Relaxed structures from a DFT study of W on Ce's site in CeO2 (Fm-3m)

They can include metastable forms and reference structures, such as a clean host or a free molecule. Learned potentials proposed many of the starting structures, and made any amorphous part.

A periodic cell (Ce19O40W, charge +1, net moment 1 μB), relaxed in HSE06:
60
Lattice="-2.7188 5.4377 8.1565 8.1565 5.4377 2.7188 -8.1565 5.4377 -2.7188" pbc="T T T"
O -7.165 6.468 -1.452
O -4.267 6.814 -1.367
W -0.386 0.379 -0.003
Ce -2.846 2.873 0.009
Ce -5.508 5.395 -0.014
Ce -0.024 5.422 -0.007
Ce -2.699 8.194 0.019
O -1.056 9.903 1.234
O -1.403 4.148 1.348
O 1.365 6.618 1.329
O -6.827 6.813 1.277
O 1.362 3.898 1.362
O -4.141 4.113 1.382
O -4.068 9.598 1.414
O -4.111 6.792 1.451
O -1.311 6.865 1.457
O 1.57 9.23 1.522
Ce -0.015 2.738 2.734
Ce -2.73 5.488 2.74
Ce 2.732 5.457 2.718
Ce 0.083 8.127 2.722
Ce -5.432 8.152 2.706
Ce -2.77 10.903 2.741
O 6.731 6.898 3.934
O -9.282 9.214 3.892
O -1.384 4.092 4.014
O 1.381 6.795 4.05
O -1.39 9.513 4.002
O -4.133 12.215 4.047
O -1.399 12.257 4.026
O 1.338 4.074 4.08
O 4.065 6.851 4.077
O -6.7 9.523 4.086
O -4.045 9.52 4.085
O 1.318 9.527 4.135
O -4.083 6.809 4.164
O -1.351 6.798 4.201
Ce -0.02 5.339 5.45
Ce -2.724 8.185 5.388
Ce 2.692 8.155 5.449
Ce -0.015 10.84 5.413
Ce -5.444 10.886 5.431
Ce -2.664 13.589 5.446
O 1.369 12.2 6.745
O -4.065 12.308 6.745
O 1.235 6.801 6.777
O -1.354 9.33 6.757
O 1.34 9.506 6.806
O -6.748 9.59 6.794
O -4.076 9.577 6.779
O -1.377 12.051 6.771
O 4.046 9.5 6.875
O -1.691 6.424 6.974
O -4.135 6.888 6.963
Ce 2.674 10.879 8.118
Ce 0.005 13.546 8.146
Ce 0.015 8.141 8.161
O 1.388 9.588 9.456
O 1.358 12.286 9.496
O 4.417 9.893 9.639

A periodic cell (Ce19O40W, charge +3, net moment 1 μB), relaxed in DD-RSH-CAM:
60
Lattice="-2.7188 5.4377 8.1565 8.1565 5.4377 2.7188 -8.1565 5.4377 -2.7188" pbc="T T T"
O -7.03 6.484 -1.594
O -4.229 6.846 -1.281
Ce -2.849 8.013 0.014
Ce -2.711 2.766 0.075
Ce -5.432 5.339 0.053
O -1.025 9.892 0.926
O -6.793 6.869 1.225
O 1.321 3.864 1.321
O -4.091 4.01 1.341
O 4.036 4.129 1.348
O -1.354 7.017 1.336
O -1.379 4.272 1.428
O 1.402 6.592 1.371
O -3.926 9.427 1.37
O -4.091 6.716 1.464
O 1.578 9.244 1.573
Ce 2.761 5.378 2.705
Ce 0.081 8.095 2.733
Ce -5.457 8.181 2.724
Ce -2.761 10.948 2.701
Ce -0.033 2.775 2.759
Ce -2.722 5.474 2.788
O -1.414 9.451 3.884
O -3.999 12.285 4.037
O 1.46 4.16 4.088
O -1.355 6.726 4.052
O 4.025 6.724 4.053
O 1.322 6.854 4.106
O -6.992 9.466 4.084
O -4.178 9.592 4.071
O -1.355 12.167 4.111
O -1.296 4.002 4.233
O -4.095 6.877 4.216
O 6.711 7.005 4.191
O 1.346 9.568 4.173
O -9.929 9.886 4.395
Ce 0.049 5.534 5.44
Ce -2.644 8.222 5.376
Ce -5.467 10.819 5.444
Ce 0.016 10.909 5.386
Ce -2.691 13.491 5.374
Ce 2.732 8.16 5.45
O -1.26 7.001 6.706
O -1.34 9.707 6.714
O 1.369 12.175 6.709
O 1.439 6.757 6.821
O -4.013 9.291 6.833
O 1.374 9.486 6.833
O -6.706 9.579 6.812
O 4.082 9.566 6.766
O -4.146 12.057 6.772
O -1.378 12.467 6.822
O -3.836 6.452 7.043
Ce 0.015 8.204 8.102
Ce -2.728 10.869 8.145
Ce 2.648 10.889 8.056
W -2.7 5.582 8.156
Ce 0.047 13.553 8.255
O 3.886 9.271 9.354
O 1.482 12.303 9.451

A periodic cell (Ce19O40W, charge +2), relaxed in DD-RSH-CAM:
60
Lattice="-2.7188 5.4377 8.1565 8.1565 5.4377 2.7188 -8.1565 5.4377 -2.7188" pbc="T T T"
O -7.077 6.453 -1.66
O -4.23 6.86 -1.307
Ce -2.787 8.096 -0.084
W 0.009 0.026 0.002
Ce -5.423 5.345 0.045
Ce 0.002 5.436 0.001
Ce -2.715 2.766 0.071
O -1.028 9.879 1.048
O -6.797 6.871 1.202
O 1.291 3.834 1.327
O -4.105 4.014 1.305
O -1.326 7.051 1.297
O 3.984 4.148 1.36
O -1.385 4.295 1.426
O 1.423 6.584 1.384
O -3.906 9.446 1.361
O -4.097 6.725 1.456
O 1.571 9.258 1.549
Ce 2.755 5.375 2.732
Ce 0.074 8.113 2.717
Ce -5.438 8.156 2.721
Ce -2.76 10.969 2.731
Ce -0.078 2.78 2.787
Ce -2.731 5.505 2.756
O -1.413 9.456 3.915
O -1.353 6.732 4
O 1.458 4.152 4.098
O 3.994 6.729 4.064
O 1.309 6.864 4.106
O -6.964 9.448 4.08
O -4.174 9.59 4.062
O -4.027 12.3 4.05
O -1.305 4.017 4.24
O -4.076 6.871 4.241
O 1.343 9.588 4.172
O -1.36 12.169 4.161
O 6.633 7.048 4.266
O -9.846 9.87 4.384
Ce 0.045 5.528 5.427
Ce -2.637 8.215 5.368
Ce 2.721 8.16 5.438
Ce -5.473 10.816 5.425
Ce 0.014 10.941 5.405
Ce -2.79 13.544 5.439
O -1.198 7.036 6.621
O 4.097 9.59 6.702
O -1.333 9.725 6.731
O 1.377 12.163 6.704
O 1.441 6.731 6.812
O -4.008 9.262 6.83
O -6.702 9.584 6.798
O -4.136 12.011 6.777
O 1.389 9.451 6.852
O -1.388 12.483 6.86
O -3.792 6.441 7.108
Ce -0.004 8.205 8.091
Ce 2.703 10.783 8.111
Ce 0.07 13.536 8.241
O 3.857 9.241 9.311
O 1.514 12.298 9.466

A periodic cell (Ce19O40W, charge +1, net moment 1 μB), relaxed in DD-RSH-CAM:
60
Lattice="-2.7188 5.4377 8.1565 8.1565 5.4377 2.7188 -8.1565 5.4377 -2.7188" pbc="T T T"
O -7.174 6.463 -1.442
O -4.276 6.803 -1.377
W -0.39 0.389 0.002
Ce -2.844 2.876 0.005
Ce -5.511 5.392 -0.014
Ce -2.699 8.19 0.024
O -1.057 9.919 1.231
O -1.412 4.15 1.34
O 1.378 6.617 1.323
O -6.829 6.82 1.277
O 1.351 3.898 1.362
O -4.145 4.11 1.384
O -4.079 9.602 1.413
O -4.113 6.786 1.468
O -1.298 6.855 1.457
O 1.583 9.221 1.534
Ce -0.017 2.742 2.734
Ce -2.723 5.485 2.745
Ce 2.732 5.46 2.716
Ce 0.095 8.126 2.723
Ce -5.433 8.151 2.705
Ce -2.784 10.9 2.744
O 6.728 6.906 3.939
O -9.276 9.21 3.875
O -1.378 4.082 4.004
O 1.382 6.809 4.034
O -1.388 9.507 3.997
O -4.143 12.202 4.031
O -1.406 12.252 4.038
O 1.329 4.079 4.086
O 4.059 6.852 4.066
O -6.699 9.521 4.097
O -4.038 9.513 4.086
O 1.318 9.531 4.149
O -4.083 6.808 4.168
O -1.354 6.789 4.211
Ce -2.715 8.188 5.383
Ce 2.691 8.15 5.449
Ce -0.016 10.845 5.413
Ce -5.449 10.876 5.429
Ce -2.66 13.586 5.441
Ce -0.026 5.337 5.454
O -1.349 9.339 6.749
O 1.379 12.192 6.74
O -4.05 12.306 6.748
O 1.227 6.805 6.766
O 1.341 9.508 6.819
O -6.749 9.583 6.796
O -4.081 9.579 6.769
O -1.365 12.058 6.778
O 4.043 9.497 6.879
O -1.694 6.425 6.986
O -4.13 6.899 6.968
Ce -2.741 10.862 8.142
Ce 2.673 10.885 8.109
Ce 0.01 13.545 8.146
Ce 0.029 8.16 8.163
O 1.372 9.585 9.454
O 1.365 12.278 9.492
O 4.416 9.912 9.636

A periodic cell (Ce19O40W, charge +1, net moment 1 μB), relaxed in DD-RSH-CAM:
60
Lattice="-2.7188 5.4377 8.1565 8.1565 5.4377 2.7188 -8.1565 5.4377 -2.7188" pbc="T T T"
O -7.139 6.425 -1.659
O -4.324 6.795 -1.377
Ce -2.758 8.121 -0.055
Ce -5.421 5.359 0.028
Ce 0.004 5.433 0.005
Ce -2.717 2.762 0.072
O -1.015 9.877 1.024
O -6.803 6.872 1.188
O 1.282 3.815 1.318
O -4.107 4.029 1.283
O 3.97 4.182 1.327
O -1.388 4.261 1.424
O 1.463 6.574 1.368
O -1.237 6.947 1.376
O -4.116 6.716 1.511
O -4.011 9.528 1.455
O 1.589 9.239 1.557
Ce 2.756 5.38 2.735
Ce 0.078 8.099 2.721
Ce -5.436 8.173 2.723
Ce -2.786 10.97 2.742
Ce -0.091 2.775 2.786
Ce -2.72 5.498 2.755
O -1.417 9.451 3.897
O -1.362 6.737 4.042
O 3.977 6.764 4.047
O -4.031 12.31 4.032
O 1.416 4.152 4.086
O 1.302 6.856 4.093
O -6.945 9.45 4.072
O -4.166 9.592 4.118
O -1.319 4.021 4.235
O 1.34 9.588 4.173
O -1.361 12.168 4.177
O -4.074 6.878 4.261
O 6.588 7.049 4.304
O -9.778 9.856 4.38
Ce 0.039 5.523 5.432
Ce -2.64 8.224 5.381
Ce 2.721 8.175 5.422
Ce -5.478 10.832 5.439
Ce 0.015 10.935 5.401
Ce -2.782 13.556 5.44
O -1.215 7.011 6.65
O 4.083 9.589 6.656
O -1.326 9.715 6.72
O -4.08 12.004 6.729
O 1.377 12.161 6.693
O 1.447 6.734 6.781
O 1.39 9.448 6.842
O -6.692 9.571 6.79
O -3.998 9.273 6.857
O -1.37 12.48 6.862
O -3.789 6.487 7.118
W -2.709 5.443 8.107
Ce 0.006 8.186 8.094
Ce 2.715 10.793 8.104
Ce 0.08 13.525 8.241
O 3.972 9.361 9.26
O 1.54 12.307 9.454

A periodic cell (Ce19O40W, charge +2), relaxed in HSE06:
60
Lattice="-2.7188 5.4377 8.1565 8.1565 5.4377 2.7188 -8.1565 5.4377 -2.7188" pbc="T T T"
O -7.116 6.45 -1.685
O -4.234 6.811 -1.329
Ce -2.784 8.091 -0.078
Ce -5.425 5.351 0.035
Ce -2.718 2.752 0.081
O -1.059 9.861 1.072
O -6.803 6.845 1.211
O 1.313 3.863 1.333
O -4.088 4.038 1.337
O 4.011 4.094 1.34
O -1.333 7.015 1.302
O -3.941 9.463 1.349
O -1.371 4.269 1.416
O 1.426 6.617 1.377
O -4.092 6.745 1.432
O 1.528 9.298 1.496
Ce 2.756 5.378 2.723
Ce 0.076 8.125 2.714
Ce -5.438 8.156 2.718
Ce -2.758 10.964 2.736
Ce -0.082 2.785 2.784
Ce -2.724 5.494 2.754
O -1.388 9.497 3.933
O -1.345 6.774 3.992
O 1.429 4.129 4.092
O 4.001 6.747 4.067
O 1.331 6.838 4.09
O -6.928 9.463 4.086
O -4.146 9.566 4.062
O 1.355 9.56 4.136
O -4.05 12.273 4.065
O -1.33 4.06 4.217
O -4.07 6.845 4.223
O -1.372 12.211 4.169
O 6.612 7.048 4.288
O -9.802 9.841 4.356
Ce 0.041 5.523 5.42
Ce -2.636 8.222 5.37
Ce 2.719 8.154 5.437
Ce -5.473 10.814 5.432
Ce 0.006 10.93 5.4
Ce -2.793 13.563 5.442
O -1.191 7.022 6.601
O 4.083 9.56 6.739
O -1.344 9.693 6.736
O 1.375 12.182 6.723
O 1.432 6.748 6.805
O -4.028 9.306 6.818
O -6.724 9.533 6.816
O 1.37 9.475 6.817
O -4.145 12.06 6.777
O -1.385 12.439 6.854
O -3.768 6.457 7.122
Ce -0.001 8.186 8.074
Ce 2.707 10.788 8.119
W -2.714 16.281 8.144
Ce -2.718 10.877 8.155
Ce 0.068 13.527 8.232
O 3.924 9.308 9.382
O 1.512 12.248 9.482

A periodic cell (Ce19O40W, charge +2), relaxed in r2SCAN:
60
Lattice="-2.7188 5.4377 8.1565 8.1565 5.4377 2.7188 -8.1565 5.4377 -2.7188" pbc="T T T"
O -7.078 6.486 -1.641
O -4.209 6.795 -1.352
O -4.013 4.074 -1.337
Ce -2.768 8.103 -0.072
W 0.007 0.019 0.002
Ce -5.424 5.364 0.026
Ce 0.001 5.438 0.001
Ce -2.706 2.741 0.073
O -1.055 9.837 1.055
O -6.804 6.834 1.242
O 1.319 3.913 1.343
O 4.013 4.075 1.338
O -1.343 6.967 1.324
O -4.074 4.059 1.356
O -1.368 4.216 1.419
O 1.416 6.66 1.367
O -4.089 6.765 1.401
O -3.954 9.482 1.353
O 1.516 9.339 1.488
Ce 2.749 5.386 2.719
Ce -2.716 5.494 2.75
Ce 0.076 8.136 2.709
Ce -5.436 8.157 2.719
Ce -2.741 10.951 2.728
Ce -0.07 2.776 2.771
O -1.367 9.523 3.939
O -1.332 6.806 4.026
O 1.404 4.112 4.092
O 1.36 6.817 4.075
O 4.038 6.769 4.074
O -6.919 9.482 4.086
O -4.12 9.549 4.066
O 1.353 9.547 4.128
O -1.383 12.243 4.135
O -4.077 12.255 4.082
O -1.349 4.085 4.217
O -4.069 6.835 4.197
O 6.688 6.968 4.217
O -9.82 9.832 4.378
Ce 0.025 5.512 5.429
Ce -2.647 8.21 5.388
Ce 2.72 8.158 5.438
Ce -5.466 10.822 5.438
Ce 0 10.931 5.409
Ce -2.793 13.573 5.447
O -1.251 6.96 6.667
O 4.087 9.548 6.747
O -1.35 9.651 6.739
O 1.4 6.769 6.803
O -4.036 9.346 6.813
O 1.357 9.497 6.801
O -4.132 12.094 6.792
O 1.373 12.204 6.756
O -1.374 12.402 6.835
O -3.793 6.478 7.087
Ce -0.012 8.18 8.085
Ce 2.707 10.802 8.131
Ce 0.051 13.54 8.23
O 3.917 9.33 9.38
O 1.492 12.232 9.509
